Relaxed structures: Si3C2Sn

In Si3C2Sn, a fraction x of the Sn atoms was replaced by Ge. Every composition used one cell of 12 atoms with 2 of these sites, and the atoms and the lattice relaxed.

Si3C2Sn (Cm), relaxed in r2SCAN (our DFT code):
{"group": "Cm", "cell": {"a": 6.052, "b": 3.494, "c": 8.959, "beta": 90.01}, "sites": [["C", "2a", 0.3333, 0, 0.1424], ["C", "2a", 0.3334, 0, 0.9658], ["Si", "2a", 0.1667, 0.5, 0.5822], ["Si", "2a", 0.4999, 0.5, 0.4749], ["Si", "2a", 0.5, 0.5, 0.2134], ["Sn", "2a", 0.1667, 0.5, 0.8713]]}

Si3C2Sn (Cm), relaxed in PBEsol (our DFT code):
{"group": "Cm", "cell": {"a": 6.003, "b": 3.457, "c": 8.993, "beta": 90.0}, "sites": [["C", "2a", 0.3333, 0, 0.1417], ["C", "2a", 0.3336, 0, 0.9677], ["Si", "2a", 0.1672, 0.5, 0.5849], ["Si", "2a", 0.4995, 0.5, 0.4722], ["Si", "2a", 0.4998, 0.5, 0.212], ["Sn", "2a", 0.1666, 0.5, 0.8714]]}

Si3C2Sn (Cm), relaxed in optPBE-vdW (VASP):
{"group": "Cm", "cell": {"a": 6.122, "b": 3.534, "c": 9.015, "beta": 90.01}, "sites": [["C", "2a", 0.3333, 0, 0.9668], ["C", "2a", 0.3334, 0, 0.1422], ["Si", "2a", 0, 0, 0.2136], ["Si", "2a", 0.1667, 0.5, 0.581], ["Si", "2a", 0.5, 0.5, 0.4753], ["Sn", "2a", 0.1666, 0.5, 0.8712]]}

Si3C2Sn (started in Cm), relaxed in HSE06 (our DFT code):
{"group": "P3m1", "cell": {"a": 3.481, "c": 8.938}, "sites": [["C", "1c", "2/3", "1/3", 0.0342], ["C", "1c", "2/3", "1/3", 0.8578], ["Si", "1a", 0, 0, 0.4171], ["Si", "1b", "1/3", "2/3", 0.5254], ["Si", "1b", "1/3", "2/3", 0.7875], ["Sn", "1a", 0, 0, 0.128]]}

Si3C2Sn (Cm), relaxed in LDA (CP2K):
{"group": "Cm", "cell": {"a": 5.947, "b": 3.428, "c": 8.885, "beta": 90.0}, "sites": [["C", "2a", 0.3333, 0, 0.8588], ["C", "2a", 0.3336, 0, 0.0342], ["Si", "2a", 0.167, 0.5, 0.4144], ["Si", "2a", 0.4996, 0.5, 0.5267], ["Si", "2a", 0.4998, 0.5, 0.7877], ["Sn", "2a", 0.1667, 0.5, 0.1282]]}

Si6C4SnGe (Cm), relaxed in PBEsol (our DFT code):
{"group": "Cm", "cell": {"a": 18.779, "b": 3.361, "c": 5.821, "beta": 107.98}, "sites": [["C", "2a", 0.0185, 0, 0.34], ["C", "2a", 0.019, 0.5, 0.8658], ["C", "2a", 0.43, 0.5, 0.2618], ["C", "2a", 0.4316, 0, 0.7664], ["Ge", "2a", 0.0579, 0.5, 0.2227], ["Si", "2a", 0.1936, 0.5, 0.3525], ["Si", "2a", 0.2109, 0, 0.8839], ["Si", "2a", 0.2641, 0.5, 0.7455], ["Si", "2a", 0.2647, 0, 0.2835], ["Si", "2a", 0.3948, 0.5, 0.8906], ["Si", "2a", 0.396, 0, 0.4003], ["Sn", "2a", 0.0688, 0, 0.737]]}

Si6C4SnGe (Cm), relaxed in optPBE-vdW (VASP):
{"group": "Cm", "cell": {"a": 18.782, "b": 3.449, "c": 5.99, "beta": 108.54}, "sites": [["C", "2a", 0.0193, 0, 0.6979], ["C", "2a", 0.0197, 0.5, 0.1721], ["C", "2a", 0.4296, 0.5, 0.5986], ["C", "2a", 0.4309, 0, 0.095], ["Ge", "2a", 0.0595, 0.5, 0.895], ["Si", "2a", 0.1979, 0.5, 0.0346], ["Si", "2a", 0.2124, 0, 0.5427], ["Si", "2a", 0.2617, 0, 0.2509], ["Si", "2a", 0.2621, 0.5, 0.7749], ["Si", "2a", 0.3938, 0.5, 0.8977], ["Si", "2a", 0.3947, 0, 0.3911], ["Sn", "2a", 0.0683, 0, 0.3996]]}

Si6C4SnGe (Cm), relaxed in HSE06 (our DFT code):
{"group": "Cm", "cell": {"a": 18.62, "b": 3.398, "c": 5.898, "beta": 108.43}, "sites": [["C", "2a", 0.0196, 0, 0.698], ["C", "2a", 0.0201, 0.5, 0.1728], ["C", "2a", 0.4296, 0.5, 0.5982], ["C", "2a", 0.4311, 0, 0.0957], ["Ge", "2a", 0.059, 0.5, 0.8944], ["Si", "2a", 0.1968, 0.5, 0.034], ["Si", "2a", 0.2118, 0, 0.5415], ["Si", "2a", 0.2621, 0, 0.2499], ["Si", "2a", 0.2624, 0.5, 0.7763], ["Si", "2a", 0.3944, 0.5, 0.8985], ["Si", "2a", 0.3952, 0, 0.3914], ["Sn", "2a", 0.068, 0, 0.3994]]}

Si6C4SnGe (Cm), relaxed in LDA (CP2K):
{"group": "Cm", "cell": {"a": 18.573, "b": 3.336, "c": 5.775, "beta": 108.0}, "sites": [["C", "2a", 0.0193, 0, 0.3404], ["C", "2a", 0.0196, 0.5, 0.8659], ["C", "2a", 0.4303, 0.5, 0.2621], ["C", "2a", 0.4315, 0, 0.7669], ["Ge", "2a", 0.0585, 0.5, 0.2223], ["Si", "2a", 0.1945, 0.5, 0.3552], ["Si", "2a", 0.2099, 0, 0.882], ["Si", "2a", 0.2637, 0.5, 0.748], ["Si", "2a", 0.264, 0, 0.2802], ["Si", "2a", 0.3946, 0.5, 0.8914], ["Si", "2a", 0.3958, 0, 0.3997], ["Sn", "2a", 0.0681, 0, 0.736]]}

Si3C2Ge (Cm), relaxed in r2SCAN (our DFT code):
{"group": "Cm", "cell": {"a": 5.741, "b": 3.321, "c": 8.795, "beta": 90.12}, "sites": [["C", "2a", 0.1663, 0.5, 0.8638], ["C", "2a", 0.167, 0.5, 0.0453], ["Ge", "2a", 0.3338, 0, 0.126], ["Si", "2a", 0.3338, 0, 0.3975], ["Si", "2a", 0.4995, 0.5, 0.7918], ["Si", "2a", 0.4995, 0.5, 0.5257]]}

Si3C2Ge (Cm), relaxed in PBEsol (our DFT code):
{"group": "Cm", "cell": {"a": 5.665, "b": 3.267, "c": 8.884, "beta": 90.15}, "sites": [["C", "2a", 0.3329, 0, 0.8655], ["C", "2a", 0.3338, 0, 0.0433], ["Ge", "2a", 0.1674, 0.5, 0.1244], ["Si", "2a", 0.167, 0.5, 0.393], ["Si", "2a", 0.4994, 0.5, 0.7935], ["Si", "2a", 0.4996, 0.5, 0.5303]]}

Si3C2Ge (Cm), relaxed in optPBE-vdW (VASP):
{"group": "Cm", "cell": {"a": 5.807, "b": 3.361, "c": 8.85, "beta": 90.11}, "sites": [["C", "2a", 0.1665, 0.5, 0.8639], ["C", "2a", 0.1668, 0.5, 0.0444], ["Ge", "2a", 0.3335, 0, 0.1262], ["Si", "2a", 0.334, 0, 0.3988], ["Si", "2a", 0.4996, 0.5, 0.5254], ["Si", "2a", 0.4997, 0.5, 0.7914]]}

Si3C2Ge (Cm), relaxed in HSE06 (our DFT code):
{"group": "Cm", "cell": {"a": 5.717, "b": 3.308, "c": 8.793, "beta": 90.23}, "sites": [["C", "2a", 0.1661, 0.5, 0.8642], ["C", "2a", 0.1673, 0.5, 0.0448], ["Ge", "2a", 0.3343, 0, 0.1252], ["Si", "2a", 0.3337, 0, 0.3969], ["Si", "2a", 0.4991, 0.5, 0.7925], ["Si", "2a", 0.4996, 0.5, 0.5264]]}

Si3C2Ge (Cm), relaxed in LDA (CP2K):
{"group": "Cm", "cell": {"a": 5.625, "b": 3.247, "c": 8.779, "beta": 90.07}, "sites": [["C", "2a", 0.3332, 0, 0.8654], ["C", "2a", 0.3335, 0, 0.0444], ["Ge", "2a", 0.1669, 0.5, 0.1249], ["Si", "2a", 0.1669, 0.5, 0.3936], ["Si", "2a", 0.4997, 0.5, 0.7928], ["Si", "2a", 0.4997, 0.5, 0.5289]]}
